Relaxed structures: Si3N4

In Si3N4, one N atom in 16 (site 2 of 4) was replaced by C, S or Ge. All runs used one cell of 28 atoms, in which the atoms and the lattice relaxed.

Ge substituting for N (site 2 of 4) in Si3N4 (P31c), 1 in 16, spin-polarized, relaxed in PBE (GPAW):
{"group": "P3", "cell": {"a": 8.143, "c": 5.583}, "sites": [["Ge", "1a", 0, 0, 0.0025], ["N", "1a", 0, 0, 0.5076], ["N", "1b", "1/3", "2/3", 0.3867], ["N", "1c", "2/3", "1/3", 0.8567], ["N", "3d", 0.014, 0.3354, 0.2732], ["N", "3d", 0.0658, 0.6429, 0.028], ["N", "3d", 0.3365, 0.0047, 0.752], ["N", "3d", 0.3796, 0.3323, 0.5316], ["Si", "3d", 0.0897, 0.5758, 0.3217], ["Si", "3d", 0.1085, 0.3057, 0.0021], ["Si", "3d", 0.2531, 0.0813, 0.5076], ["Si", "3d", 0.5099, 0.4227, 0.8019]]}
